Relaxed structures: VNbO4

Films of VNbO4 with (100) faces were cut to different thicknesses. Each has the bulk's composition, and bare surfaces. Indices refer to the conventional cell of the ordered crystal (Cmm2). On the tetragonal axes of the simpler crystal in which V and Nb aren't told apart, (100) is of the type {110}. The in-plane lattice was held at the bulk's, and all atoms relaxed.

The (100) surface of VNbO4 (Cmm2), 6.6 Å film, spin-polarized, relaxed in PBEsol:
12
Lattice="2.9529 0 0 0 6.6594 0 0 0 18.8677" pbc="T T F"
O 0.071 0 6.414
V 1.547 0 7.382
O 1.547 2.014 7.635
O 1.547 4.646 7.635
Nb 0.071 3.33 8.109
O 0.071 0 8.932
O 0.071 3.33 9.936
Nb 0.071 0 10.759
O 1.547 1.316 11.233
O 1.547 5.344 11.233
V 1.547 3.33 11.486
O 0.071 3.33 12.454

The (100) surface of VNbO4 (Cmm2), 13.1 Å film, spin-polarized, relaxed in PBEsol:
24
Lattice="2.9529 0 0 0 6.6594 0 0 0 25.4364" pbc="T T F"
O 0.071 0 6.469
V 1.547 0 7.449
O 1.547 2.021 7.574
O 1.547 4.638 7.574
Nb 0.07 3.33 8.015
O 0.071 0 8.94
O 0.071 3.33 9.831
Nb 0.07 0 10.851
O 1.547 1.379 11.015
O 1.547 5.28 11.015
V 1.547 3.33 11.289
O 0.07 3.33 12.472
O 0.07 0 12.964
V 1.547 0 14.148
O 1.547 1.95 14.421
O 1.547 4.709 14.421
Nb 0.07 3.33 14.585
O 0.071 0 15.605
O 0.071 3.33 16.496
Nb 0.07 0 17.422
O 1.547 1.309 17.862
O 1.547 5.351 17.862
V 1.547 3.33 17.987
O 0.071 3.33 18.968
